Relaxed structures: Co2Pd3Ni

In Co2Pd3Ni, a fraction x of the Pd atoms was replaced by Pt. Every composition used one cell of 12 atoms with 6 of these sites, and the atoms and the lattice relaxed.

Co2Pd3Ni (P1), spin-polarized, relaxed in PBEsol:
12
Lattice="-1.507 2.6477 4.3095 1.5084 2.648 -4.3093 -6.709 -1.3256 0.0268" pbc="T T T"
Ni -5.201 1.322 -4.221
Co -3.822 1.322 -2.177
Pd -1.443 2.647 -2.115
Pd -4.557 -0.001 -0.01
Pd -2.189 1.323 0.026
Pd -4.556 2.647 -0.01
Pd -2.189 3.971 0.026
Ni -6.709 1.322 0.088
Co -7.359 -0.001 2.141
Co -5.33 1.322 2.132
Co -7.359 2.647 2.142
Pd -2.951 2.647 2.194

Co4Pd5PtNi2 (P1), spin-polarized, relaxed in r2SCAN:
12
Lattice="-1.5282 2.6733 4.3643 1.5244 2.692 -4.3771 -6.7602 -1.3366 0.0411" pbc="T T T"
Ni -5.24 1.361 -4.297
Co -3.881 1.327 -2.214
Pd -1.454 2.687 -2.139
Pd -4.6 0.016 0.008
Pd -2.197 1.342 0.038
Pd -4.591 2.7 -0.012
Pt -2.182 4.024 0.038
Ni -6.761 1.353 0.084
Co -7.413 -0.002 2.174
Co -5.366 1.352 2.17
Co -7.434 2.664 2.174
Pd -2.986 2.676 2.229

Co4Pd3Pt3Ni2 (P1), spin-polarized, relaxed in r2SCAN:
12
Lattice="-1.5038 2.692 4.3613 1.5072 2.6942 -4.3615 -6.7679 -1.3508 0.0032" pbc="T T T"
Ni -5.259 1.339 -4.323
Co -5.944 0.037 -2.212
Co -3.857 1.329 -2.227
Co -5.917 2.649 -2.217
Pd -1.468 2.692 -2.151
Pt -4.625 0 -0.032
Pd -2.185 1.344 0.028
Pt -4.603 2.69 -0.03
Pd -2.188 4.041 0.023
Ni -6.76 1.349 0.063
Co -5.366 1.345 2.16
Pt -2.939 2.697 2.22

Co4PdPt5Ni2 (P1), spin-polarized, relaxed in r2SCAN:
12
Lattice="-1.5211 2.6915 4.372 1.5215 2.6999 -4.377 -6.7869 -1.3484 0.0223" pbc="T T T"
Ni -5.269 1.356 -4.307
Co -3.898 1.357 -2.215
Pt -1.442 2.699 -2.145
Pt -4.637 0 -0.023
Pd -2.206 1.348 0.027
Pt -4.636 2.7 -0.02
Pt -2.189 4.042 0.033
Ni -6.782 1.344 0.078
Co -7.453 0.011 2.168
Co -5.361 1.337 2.162
Co -7.45 2.676 2.159
Pt -2.969 2.692 2.23

Co2Pt3Ni (P1), spin-polarized, relaxed in PBEsol:
12
Lattice="-1.5203 2.6691 4.3369 1.5195 2.6737 -4.3401 -6.7659 -1.3346 0.0267" pbc="T T T"
Ni -5.242 1.339 -4.251
Co -3.856 1.338 -2.194
Pt -1.446 2.672 -2.129
Pt -4.618 0.001 -0.019
Pt -2.201 1.335 0.028
Pt -4.618 2.673 -0.02
Pt -2.201 4.007 0.026
Ni -6.762 1.337 0.088
Co -5.376 1.336 2.144
Co -7.424 0 2.157
Co -7.424 2.671 2.155
Pt -2.966 2.67 2.21
